Computed properties of Sc4SnBiTe2 (P2/m)

Sc4SnBiTe2 was derived from Sc4GeAsTe2 (P2/m) by replacing Ge by Sn, then replacing As by Bi.

r2SCAN: meta-GGA DFT (our DFT code), gave the structure
PBEsol: plane-wave DFT (our DFT code), relaxed for itself
MACE-MPA-0: machine-learned potential, relaxed for itself

Computing times, on virtual CPUs of a shared AMD EPYC server
Method | k-points | One run
r2SCAN (our DFT code) | 5×9×5 | 71 s on 1 CPU
r2SCAN (VASP) | 5×9×5 | not given
PBEsol (our DFT code) | 5×9×5 | 48 s on 1 CPU
r2SCAN+D3(BJ)-ATM+SOC (our DFT code) | 5×9×5 | 1.7 min on 2 CPUs
r2SCAN-L (VASP) | 5×9×5 | not given
HSE06 (our DFT code) | 4×7×4 | 46 s on 4 CPUs
MACE-MPA-0 | n/a | under 1 s on 1 CPU
One run is the wall time to compute the 8-atom cell from scratch, at fixed geometry with those k-points, plus any analysis of its bands, orbitals and charges, which differs between methods.

The density of states is a broadened average over interpolated bands, and can be 20% or more from the value at the Fermi level itself.

Monoclinic, P2/m (No. 10), with a = 7.262 Å, b = 4.185 Å, c = 7.276 Å, β = 109.4°
Sc 2m (0.754, 0, 0.241), 2n (0.240, 1/2, 0.238)
Sn 1a (0, 0, 0)
Bi 1e (1/2, 1/2, 0)
Te 1f (0, 1/2, 1/2), 1g (1/2, 0, 1/2)

Property | Method and value
Formation energy (eV/atom) | r2SCAN gives −1.076, PBEsol gives −0.956, MACE-MPA-0 gives −0.907
Volume per atom (Å³) | r2SCAN gives 26.07, PBEsol gives 25.00, MACE-MPA-0 gives 26.20
Bulk modulus (GPa) | MACE-MPA-0 gives 59
Density of states at E_F (states/eV per atom) | r2SCAN gives 0.34, PBEsol gives 0.36

It has no band gap in r2SCAN, and the states at the Fermi level are mainly Sc d. It has none in HSE06 either.

At 0 K, MACE-MPA-0 finds no imaginary vibration in a supercell of 16 atoms.